Relaxed structures: HgS

Biaxial strain was applied to HgS in the (11-20) plane. Positive strain is tensile. The atoms and the rest of the lattice relaxed, so that the only stress is the imposed one.

HgS (P3221), relaxed in rev-vdW-DF2 (Quantum ESPRESSO) (doubtful: two programs disagree under rev-vdW-DF2):
{"group": "P3_221", "cell": {"a": 4.22, "c": 9.569}, "sites": [["Hg", "3a", 0, 0.2746, "1/3"], ["S", "3b", 0, 0.5087, "5/6"]]}

HgS (P3221), relaxed in LDA (SIESTA):
{"group": "P3_221", "cell": {"a": 3.979, "c": 9.296}, "sites": [["Hg", "3a", 0, 0.3303, "1/3"], ["S", "3b", 0, 0.4563, "5/6"]]}

HgS (P3221), -1.5% biaxial strain in the (11-20) plane, relaxed in HSE06+D3 (VASP) (doubtful: two programs disagree under rev-vdW-DF2):
{"group": "C2", "cell": {"a": 7.301, "b": 4.313, "c": 9.475, "beta": 90.0}, "sites": [["Hg", "2a", 0, 0.7338, 0], ["Hg", "4c", 0.1335, 0.1316, 0.6665], ["S", "2b", 0, 0.4737, 0.5], ["S", "4c", 0.2407, 0.7647, 0.833]]}

HgS (P3221), -1.5% biaxial strain in the (11-20) plane, relaxed in rev-vdW-DF2 (Quantum ESPRESSO) (doubtful: two programs disagree under rev-vdW-DF2):
{"group": "C2", "cell": {"a": 7.2, "b": 4.266, "c": 9.426, "beta": 90.0}, "sites": [["Hg", "2a", 0, 0.717, 0], ["Hg", "4c", 0.1419, 0.1406, 0.6666], ["S", "2b", 0, 0.4953, 0.5], ["S", "4c", 0.2489, 0.2533, 0.1674]]}

HgS (P3221), -1.5% biaxial strain in the (11-20) plane, relaxed in r2SCAN+D3(BJ) (VASP) (doubtful: two programs disagree under rev-vdW-DF2):
{"group": "C2", "cell": {"a": 7.139, "b": 4.23, "c": 9.412, "beta": 90.0}, "sites": [["Hg", "2a", 0, 0.7163, 0], ["Hg", "4c", 0.1421, 0.1408, 0.6666], ["S", "2b", 0, 0.4939, 0.5], ["S", "4c", 0.2496, 0.2541, 0.1674]]}

HgS (P3221), -1.5% biaxial strain in the (11-20) plane, relaxed in LDA (SIESTA):
{"group": "C2", "cell": {"a": 6.789, "b": 4.035, "c": 9.157, "beta": 90.0}, "sites": [["Hg", "2a", 0, 0.6665, 0], ["Hg", "4c", 0.1661, 0.1665, 0.6673], ["S", "2b", 0, 0.5456, 0.5], ["S", "4c", 0.2245, 0.2275, 0.1679]]}

HgS (P3221), -0.75% biaxial strain in the (11-20) plane, relaxed in HSE06+D3 (VASP) (doubtful: two programs disagree under rev-vdW-DF2):
{"group": "C2", "cell": {"a": 7.357, "b": 4.295, "c": 9.547, "beta": 90.0}, "sites": [["Hg", "2a", 0, 0.7389, 0], ["Hg", "4c", 0.1308, 0.1298, 0.6666], ["S", "2b", 0, 0.4714, 0.5], ["S", "4c", 0.2376, 0.765, 0.8332]]}

HgS (P3221), -0.75% biaxial strain in the (11-20) plane, relaxed in rev-vdW-DF2 (Quantum ESPRESSO) (doubtful: two programs disagree under rev-vdW-DF2):
{"group": "C2", "cell": {"a": 7.255, "b": 4.242, "c": 9.497, "beta": 90.0}, "sites": [["Hg", "2a", 0, 0.7212, 0], ["Hg", "4c", 0.1397, 0.139, 0.6666], ["S", "2b", 0, 0.4934, 0.5], ["S", "4c", 0.2484, 0.7537, 0.833]]}

HgS (P3221), -0.75% biaxial strain in the (11-20) plane, relaxed in r2SCAN+D3(BJ) (VASP) (doubtful: two programs disagree under rev-vdW-DF2):
{"group": "C2", "cell": {"a": 7.194, "b": 4.206, "c": 9.484, "beta": 90.0}, "sites": [["Hg", "2a", 0, 0.7208, 0], ["Hg", "4c", 0.1398, 0.1391, 0.6666], ["S", "2b", 0, 0.492, 0.5], ["S", "4c", 0.2477, 0.7545, 0.833]]}

HgS (P3221), -0.75% biaxial strain in the (11-20) plane, relaxed in LDA (SIESTA):
{"group": "C2", "cell": {"a": 6.84, "b": 4.007, "c": 9.226, "beta": 90.0}, "sites": [["Hg", "2a", 0, 0.6684, 0], ["Hg", "4c", 0.1656, 0.1657, 0.667], ["S", "2b", 0, 0.5446, 0.5], ["S", "4c", 0.2263, 0.2278, 0.1673]]}

HgS (P3221), +0.75% biaxial strain in the (11-20) plane, relaxed in HSE06+D3 (VASP) (doubtful: two programs disagree under rev-vdW-DF2):
{"group": "C2", "cell": {"a": 7.468, "b": 4.264, "c": 9.691, "beta": 90.0}, "sites": [["Hg", "2a", 0, 0.7489, 0], ["Hg", "4c", 0.1251, 0.1262, 0.6668], ["S", "2b", 0, 0.4664, 0.5], ["S", "4c", 0.2312, 0.7661, 0.8335]]}

HgS (P3221), +0.75% biaxial strain in the (11-20) plane, relaxed in rev-vdW-DF2 (Quantum ESPRESSO) (doubtful: two programs disagree under rev-vdW-DF2):
{"group": "C2", "cell": {"a": 7.365, "b": 4.201, "c": 9.641, "beta": 90.0}, "sites": [["Hg", "2a", 0, 0.7299, 0], ["Hg", "4c", 0.1347, 0.1354, 0.6667], ["S", "2b", 0, 0.4889, 0.5], ["S", "4c", 0.2428, 0.7551, 0.8337]]}

HgS (P3221), +0.75% biaxial strain in the (11-20) plane, relaxed in r2SCAN+D3(BJ) (VASP) (doubtful: two programs disagree under rev-vdW-DF2):
{"group": "C2", "cell": {"a": 7.302, "b": 4.164, "c": 9.627, "beta": 90.0}, "sites": [["Hg", "2a", 0, 0.7302, 0], ["Hg", "4c", 0.1346, 0.1354, 0.6667], ["S", "2b", 0, 0.4875, 0.5], ["S", "4c", 0.242, 0.7558, 0.8337]]}

HgS (P3221), +0.75% biaxial strain in the (11-20) plane, relaxed in LDA (SIESTA):
{"group": "C2", "cell": {"a": 6.944, "b": 3.953, "c": 9.366, "beta": 90.0}, "sites": [["Hg", "2a", 0, 0.6713, 0], ["Hg", "4c", 0.1646, 0.1646, 0.6665], ["S", "2b", 0, 0.5424, 0.5], ["S", "4c", 0.2301, 0.2286, 0.1661]]}

HgS (P3221), +1.5% biaxial strain in the (11-20) plane, relaxed in HSE06+D3 (VASP) (doubtful: two programs disagree under rev-vdW-DF2):
{"group": "C2", "cell": {"a": 7.524, "b": 4.25, "c": 9.763, "beta": 90.0}, "sites": [["Hg", "2a", 0, 0.7537, 0], ["Hg", "4c", 0.1221, 0.1244, 0.6669], ["S", "2b", 0, 0.4639, 0.5], ["S", "4c", 0.2279, 0.7668, 0.8335]]}

HgS (P3221), +1.5% biaxial strain in the (11-20) plane, relaxed in rev-vdW-DF2 (Quantum ESPRESSO) (doubtful: two programs disagree under rev-vdW-DF2):
{"group": "C2", "cell": {"a": 7.42, "b": 4.183, "c": 9.713, "beta": 90.0}, "sites": [["Hg", "2a", 0, 0.7345, 0], ["Hg", "4c", 0.132, 0.1336, 0.6669], ["S", "2b", 0, 0.4865, 0.5], ["S", "4c", 0.2398, 0.756, 0.834]]}

HgS (P3221), +1.5% biaxial strain in the (11-20) plane, relaxed in r2SCAN+D3(BJ) (VASP) (doubtful: two programs disagree under rev-vdW-DF2):
{"group": "C2", "cell": {"a": 7.357, "b": 4.145, "c": 9.699, "beta": 90.0}, "sites": [["Hg", "2a", 0, 0.7349, 0], ["Hg", "4c", 0.1318, 0.1334, 0.6669], ["S", "2b", 0, 0.4851, 0.5], ["S", "4c", 0.2391, 0.7566, 0.834]]}

HgS (P3221), +1.5% biaxial strain in the (11-20) plane, relaxed in LDA (SIESTA):
{"group": "C2", "cell": {"a": 6.995, "b": 3.927, "c": 9.436, "beta": 90.0}, "sites": [["Hg", "2a", 0, 0.6728, 0], ["Hg", "4c", 0.1638, 0.164, 0.6663], ["S", "2b", 0, 0.5412, 0.5], ["S", "4c", 0.232, 0.229, 0.1655]]}

HgS (P3221), +1.5% biaxial strain in the (11-20) plane, other dimensions held, relaxed in HSE06+D3 (VASP) (doubtful: two programs disagree under rev-vdW-DF2):
{"group": "C2", "cell": {"a": 7.524, "b": 4.28, "c": 9.763, "beta": 90.0}, "sites": [["Hg", "2a", 0, 0.7557, 0], ["Hg", "4c", 0.1215, 0.123, 0.6668], ["S", "2b", 0, 0.4608, 0.5], ["S", "4c", 0.2277, 0.7687, 0.8334]]}

HgS (P3221), +1.5% biaxial strain in the (11-20) plane, other dimensions held, relaxed in rev-vdW-DF2 (Quantum ESPRESSO) (doubtful: two programs disagree under rev-vdW-DF2):
{"group": "C2", "cell": {"a": 7.42, "b": 4.22, "c": 9.713, "beta": 90.0}, "sites": [["Hg", "2a", 0, 0.7373, 0], ["Hg", "4c", 0.1308, 0.1318, 0.6668], ["S", "2b", 0, 0.4827, 0.5], ["S", "4c", 0.2391, 0.7582, 0.8337]]}

HgS (P3221), +1.5% biaxial strain in the (11-20) plane, other dimensions held, relaxed in r2SCAN+D3(BJ) (VASP) (doubtful: two programs disagree under rev-vdW-DF2):
{"group": "C2", "cell": {"a": 7.357, "b": 4.185, "c": 9.699, "beta": 90.0}, "sites": [["Hg", "2a", 0, 0.7379, 0], ["Hg", "4c", 0.1305, 0.1316, 0.6668], ["S", "2b", 0, 0.4812, 0.5], ["S", "4c", 0.2384, 0.7588, 0.8337]]}

HgS (P3221), +1.5% biaxial strain in the (11-20) plane, other dimensions held, relaxed in LDA (SIESTA):
{"group": "C2", "cell": {"a": 6.995, "b": 3.979, "c": 9.436, "beta": 90.0}, "sites": [["Hg", "2a", 0, 0.6748, 0], ["Hg", "4c", 0.163, 0.1629, 0.6664], ["S", "2b", 0, 0.5364, 0.5], ["S", "4c", 0.2333, 0.2315, 0.1661]]}
